Relaxed structures: Ca5Pd2

In Ca5Pd2, one Ca atom in 20 (4-fold site) was replaced by Ti, Zr or Ta. All runs used one cell of 28 atoms, in which the atoms and the lattice relaxed.

Ca5Pd2 (P-1), relaxed in r2SCAN:
{"group": "P-1", "cell": {"a": 6.701, "b": 7.656, "c": 8.926, "alpha": 96.77, "beta": 111.99, "gamma": 90.03}, "sites": [["Ca", "2i", 0.0743, 0.2497, 0], ["Ca", "2i", 0.1371, 0.8203, 0.4325], ["Ca", "2i", 0.2955, 0.3202, 0.4325], ["Ca", "2i", 0.303, 0.5829, 0.8178], ["Ca", "2i", 0.4858, 0.9169, 0.1824], ["Pd", "2i", 0.0988, 0.9178, 0.7775], ["Pd", "2i", 0.3208, 0.5819, 0.2218]]}

Ca5Pd2 (P-1), relaxed in PBEsol:
{"group": "P-1", "cell": {"a": 6.586, "b": 7.599, "c": 8.773, "alpha": 96.82, "beta": 112.01, "gamma": 90.03}, "sites": [["Ca", "2i", 0.078, 0.2498, 0], ["Ca", "2i", 0.1371, 0.8201, 0.4346], ["Ca", "2i", 0.2975, 0.32, 0.4346], ["Ca", "2i", 0.2995, 0.5816, 0.819], ["Ca", "2i", 0.4809, 0.9182, 0.1811], ["Pd", "2i", 0.0982, 0.9183, 0.7786], ["Pd", "2i", 0.3193, 0.5815, 0.221]]}

Ca5Pd2 (P-1), relaxed in HSE06:
{"group": "P-1", "cell": {"a": 6.745, "b": 7.714, "c": 9.036, "alpha": 96.92, "beta": 111.85, "gamma": 90.03}, "sites": [["Ca", "2i", 0.0745, 0.2496, 0.9999], ["Ca", "2i", 0.1372, 0.8199, 0.4329], ["Ca", "2i", 0.2955, 0.3198, 0.4328], ["Ca", "2i", 0.3033, 0.5829, 0.8171], ["Ca", "2i", 0.4868, 0.9168, 0.1831], ["Pd", "2i", 0.097, 0.9181, 0.777], ["Pd", "2i", 0.3194, 0.5816, 0.2223]]}

Ti substituting for Ca (4-fold site) in Ca5Pd2 (P-1), 1 in 20, relaxed in r2SCAN:
28
Lattice="8.2501 -3.305 -0.0098 -1.0007 6.5907 7.554 -0.9858 -6.5923 7.5573" pbc="T T T"
Pd 1.441 -1.084 0.614
Ca 4.543 -2.785 1.345
Ti 7.991 -2.904 1.901
Ca 3.182 0.529 2.413
Pd 6.272 -4.401 3.15
Ca 1.058 -2.436 3.166
Pd 0.939 1.156 4.119
Ca 6.208 -0.899 4.224
Ca 3.983 -3.796 5.165
Ca 7.478 -3.854 5.789
Ca 2.762 -0.472 6.196
Pd 5.538 -1.824 6.915
Ca 0.559 2.649 6.87
Ca 0.536 -4.196 7.1
Pd 5.829 -8.758 7.222
Ca 5.703 0.864 8.15
Ca 5.665 -6.034 8.231
Pd 0.815 -1.422 8.189
Ca 3.556 -2.762 8.893
Ca -1.229 0.504 9.438
Ca 2.253 0.514 9.992
Pd 4.956 -4.723 10.682
Ca 0.119 -2.717 10.652
Ca 5.217 -0.659 12.013
Pd 0.246 1.467 11.955
Ca 3.053 -3.775 12.682
Ca -1.713 -0.552 13.076
Ca 1.733 -0.51 13.725

Ti substituting for Ca (4-fold site) in Ca5Pd2 (P-1), 1 in 20, relaxed in PBEsol:
28
Lattice="8.1074 -3.2429 -0.0226 -0.9933 6.4715 7.511 -0.9812 -6.4701 7.5114" pbc="T T T"
Pd 1.433 -1.054 0.602
Ca 4.429 -2.714 1.333
Ti 7.845 -2.821 1.876
Ca 3.138 0.537 2.385
Pd 6.134 -4.312 3.126
Ca 1.028 -2.36 3.155
Pd 0.935 1.125 4.114
Ca 6.094 -0.902 4.178
Ca 3.895 -3.73 5.135
Ca 7.335 -3.809 5.749
Ca 2.716 -0.468 6.152
Ca 0.522 2.578 6.83
Pd 5.445 -1.783 6.863
Pd 5.688 -8.614 7.145
Ca 0.518 -4.144 7.065
Pd 0.791 -1.383 8.141
Ca 5.593 0.885 8.082
Ca 5.565 -5.915 8.169
Ca 3.473 -2.696 8.832
Ca -1.215 0.518 9.383
Ca 2.225 0.521 9.937
Pd 4.863 -4.622 10.604
Ca 0.092 -2.656 10.587
Ca 5.123 -0.674 11.931
Pd 0.221 1.44 11.885
Ca 2.96 -3.721 12.594
Ca -1.697 -0.568 12.991
Ca 1.705 -0.512 13.637

Ti substituting for Ca (4-fold site) in Ca5Pd2 (P-1), 1 in 20, relaxed in HSE06:
28
Lattice="8.35 -3.3257 -0.0216 -1.0252 6.6278 7.6123 -1.0091 -6.6348 7.6205" pbc="T T T"
Pd 1.423 -1.069 0.617
Ca 4.62 -2.801 1.356
Ti 8.087 -2.916 1.913
Ca 3.207 0.529 2.42
Pd 6.369 -4.413 3.167
Ca 1.062 -2.439 3.191
Pd 0.933 1.132 4.14
Ca 6.278 -0.906 4.245
Ca 4.021 -3.82 5.204
Ca 7.554 -3.882 5.835
Ca 2.786 -0.472 6.238
Ca 0.566 2.677 6.929
Pd 5.583 -1.838 6.961
Ca 0.527 -4.228 7.162
Pd 5.917 -8.845 7.29
Ca 5.768 0.879 8.202
Ca 5.712 -6.096 8.292
Pd 0.817 -1.425 8.255
Ca 3.577 -2.785 8.958
Ca -1.262 0.502 9.511
Ca 2.261 0.513 10.064
Ca 0.112 -2.762 10.731
Pd 4.984 -4.749 10.753
Pd 0.232 1.471 12.044
Ca 5.256 -0.659 12.095
Ca 3.078 -3.796 12.786
Ca -1.749 -0.568 13.162
Ca 1.725 -0.517 13.823

Zr substituting for Ca (4-fold site) in Ca5Pd2 (P-1), 1 in 20, relaxed in r2SCAN:
28
Lattice="8.2759 -3.3384 -0.0053 -0.9969 6.6645 7.5268 -0.9881 -6.6675 7.5305" pbc="T T T"
Ca 4.54 -2.823 1.347
Zr 8.025 -2.925 1.883
Ca 3.225 0.535 2.396
Pd 6.22 -4.557 3.122
Ca 1.075 -2.557 3.156
Pd 1.035 1.27 4.168
Ca 6.214 -0.827 4.259
Ca 4.012 -3.857 5.146
Ca 7.515 -3.859 5.693
Ca 2.765 -0.503 6.157
Pd 5.538 -1.89 6.891
Ca 0.57 2.656 6.854
Ca 0.566 -4.154 7.026
Pd 5.754 -8.732 7.127
Pd 0.798 -1.41 8.144
Ca 5.707 0.775 8.125
Ca 5.701 -6.041 8.2
Pd 0.546 5.443 8.161
Ca 3.552 -2.788 8.879
Ca -1.236 0.498 9.409
Ca 2.261 0.521 9.943
Ca 0.114 -2.7 10.627
Pd 4.995 -4.744 10.673
Pd 0.27 1.441 11.918
Ca 5.222 -0.681 11.963
Ca 3.054 -3.832 12.65
Ca -1.723 -0.52 13.124
Ca 1.758 -0.521 13.689

Zr substituting for Ca (4-fold site) in Ca5Pd2 (P-1), 1 in 20, relaxed in PBEsol:
28
Lattice="8.1322 -3.2754 -0.0178 -0.9897 6.5417 7.4819 -0.9825 -6.542 7.4831" pbc="T T T"
Pd 1.528 -1.19 0.624
Ca 4.432 -2.754 1.336
Zr 7.878 -2.843 1.86
Ca 3.179 0.54 2.365
Pd 6.088 -4.465 3.098
Ca 1.048 -2.477 3.144
Ca 6.101 -0.834 4.209
Pd 1.032 1.237 4.156
Ca 3.922 -3.791 5.115
Ca 7.375 -3.811 5.65
Ca 2.724 -0.5 6.114
Pd 5.445 -1.851 6.839
Ca 0.535 2.583 6.815
Ca 0.545 -4.103 6.993
Pd 5.614 -8.585 7.054
Ca 5.599 -5.913 8.132
Pd 0.774 -1.371 8.092
Ca 5.599 0.796 8.059
Ca 3.469 -2.721 8.818
Ca -1.222 0.515 9.351
Ca 2.23 0.527 9.886
Pd 4.902 -4.641 10.594
Ca 0.085 -2.633 10.561
Pd 0.241 1.413 11.845
Ca 5.129 -0.694 11.875
Ca 2.959 -3.776 12.558
Ca -1.711 -0.535 13.037
Ca 1.728 -0.524 13.598

Zr substituting for Ca (4-fold site) in Ca5Pd2 (P-1), 1 in 20, relaxed in HSE06:
28
Lattice="8.3688 -3.3627 -0.0153 -1.0177 6.7114 7.5781 -1.0081 -6.7154 7.5829" pbc="T T T"
Pd 1.54 -1.212 0.639
Ca 4.601 -2.84 1.356
Zr -0.254 0.409 1.904
Ca 3.251 0.541 2.406
Pd 6.305 -4.572 3.133
Ca 1.081 -2.568 3.18
Pd 1.025 1.257 4.178
Ca 6.282 -0.84 4.272
Ca 4.049 -3.886 5.178
Ca 7.59 -3.887 5.729
Ca 2.791 -0.505 6.189
Pd 5.583 -1.907 6.93
Ca 0.577 2.684 6.898
Ca 0.558 -4.19 7.081
Pd 5.833 -8.812 7.189
Pd 0.806 -1.415 8.199
Ca 5.765 0.786 8.167
Ca 5.746 -6.098 8.252
Ca 3.577 -2.809 8.934
Ca -1.262 0.5 9.473
Ca 2.276 0.524 10.003
Pd 5.026 -4.773 10.737
Ca 0.11 -2.737 10.694
Ca 5.261 -0.677 12.04
Pd 0.262 1.45 11.995
Ca 3.076 -3.854 12.74
Ca -1.757 -0.528 13.206
Ca 1.754 -0.524 13.776

Ta substituting for Ca (4-fold site) in Ca5Pd2 (P-1), 1 in 20, relaxed in r2SCAN:
28
Lattice="8.2704 -3.3286 -0.0109 -1.0105 6.622 7.5259 -0.9837 -6.6257 7.5327" pbc="T T T"
Pd 1.441 -1.101 0.618
Ca 4.569 -2.818 1.339
Ta 8.015 -2.924 1.895
Ca 3.188 0.52 2.395
Pd 6.286 -4.439 3.132
Ca 1.067 -2.463 3.153
Pd 0.948 1.18 4.094
Ca 6.22 -0.908 4.192
Ca 3.993 -3.821 5.157
Ca 7.499 -3.866 5.743
Ca 2.765 -0.478 6.167
Ca 0.549 2.662 6.844
Pd 5.549 -1.843 6.886
Ca 0.541 -4.219 7.095
Pd 5.852 -8.784 7.213
Ca 5.711 0.841 8.123
Ca 5.69 -6.071 8.211
Pd 0.815 -1.43 8.153
Ca 3.564 -2.776 8.867
Ca -1.237 0.494 9.406
Ca 2.246 0.508 9.96
Pd 4.964 -4.749 10.649
Ca 0.11 -2.74 10.605
Pd 0.236 1.473 11.915
Ca 5.233 -0.671 11.971
Ca 3.061 -3.794 12.638
Ca -1.725 -0.543 13.054
Ca 1.73 -0.514 13.669

Ta substituting for Ca (4-fold site) in Ca5Pd2 (P-1), 1 in 20, relaxed in PBEsol:
28
Lattice="8.125 -3.2598 -0.0248 -1.0014 6.4949 7.4896 -0.9814 -6.4946 7.492" pbc="T T T"
Pd 1.437 -1.07 0.605
Ca 4.453 -2.741 1.329
Ta 7.864 -2.828 1.87
Ca 3.143 0.529 2.368
Pd 6.144 -4.342 3.112
Ca 1.035 -2.379 3.145
Pd 0.948 1.147 4.101
Ca 6.103 -0.903 4.151
Ca 3.903 -3.747 5.129
Ca 7.352 -3.813 5.71
Ca 2.719 -0.47 6.133
Pd 5.453 -1.798 6.841
Ca 0.515 2.587 6.813
Pd 5.699 -8.631 7.128
Ca 0.521 -4.158 7.061
Pd 0.79 -1.385 8.112
Ca 5.599 0.866 8.064
Ca 5.589 -5.95 8.157
Ca 3.478 -2.706 8.811
Ca -1.223 0.508 9.357
Ca 2.216 0.515 9.915
Ca 0.079 -2.679 10.544
Pd 4.869 -4.635 10.577
Ca 5.138 -0.683 11.894
Pd 0.21 1.444 11.854
Ca 2.963 -3.733 12.556
Ca -1.709 -0.559 12.977
Ca 1.703 -0.514 13.592

Ta substituting for Ca (4-fold site) in Ca5Pd2 (P-1), 1 in 20, relaxed in HSE06:
28
Lattice="8.3684 -3.3638 -0.018 -1.0376 6.6703 7.5697 -0.9949 -6.6789 7.5828" pbc="T T T"
Pd 1.427 -1.082 0.618
Ca 4.647 -2.844 1.347
Ta -0.257 0.409 1.941
Ca 3.212 0.516 2.403
Pd 6.369 -4.469 3.146
Ca 1.074 -2.472 3.174
Pd 0.957 1.168 4.122
Ca 6.293 -0.925 4.207
Ca 4.036 -3.856 5.186
Ca 7.58 -3.903 5.776
Ca 2.793 -0.482 6.202
Pd 5.6 -1.863 6.924
Ca 0.557 2.697 6.889
Ca 0.535 -4.27 7.149
Pd 5.955 -8.896 7.276
Pd 0.822 -1.444 8.203
Ca 5.779 0.858 8.159
Ca 5.749 -6.156 8.26
Ca 3.592 -2.81 8.916
Ca -1.264 0.49 9.459
Ca 2.259 0.502 10.014
Pd 4.994 -4.793 10.702
Ca 0.11 -2.791 10.663
Ca 5.274 -0.68 12.04
Pd 0.226 1.48 11.979
Ca 3.088 -3.824 12.719
Ca -1.757 -0.557 13.112
Ca 1.723 -0.523 13.745
